Relaxed structures: AsTe

In AsTe, a fraction x of the As atoms was replaced by In. Every composition used one cell of 12 atoms with 6 of these sites, and the atoms and the lattice relaxed.

AsTe (P63/mmc), relaxed in PBEsol (VASP):
{"group": "P6_3/mmc", "cell": {"a": 3.904, "c": 7.561}, "sites": [["As", "2a", 0, 0, 0], ["Te", "2c", "1/3", "2/3", 0.25]]}

AsTe (P63/mmc), relaxed in LDA (CP2K):
{"group": "P6_3/mmc", "cell": {"a": 3.913, "c": 7.507}, "sites": [["As", "2a", 0, 0, 0], ["Te", "2c", "1/3", "2/3", 0.25]]}

InTe (P63/mmc), relaxed in PBEsol (VASP):
{"group": "P6_3/mmc", "cell": {"a": 4.255, "c": 7.548}, "sites": [["In", "2a", 0, 0, 0], ["Te", "2d", "1/3", "2/3", 0.75]]}

InTe (P63/mmc), relaxed in LDA (CP2K):
{"group": "P6_3/mmc", "cell": {"a": 4.232, "c": 7.499}, "sites": [["In", "2a", 0, 0, 0], ["Te", "2d", "1/3", "2/3", 0.75]]}
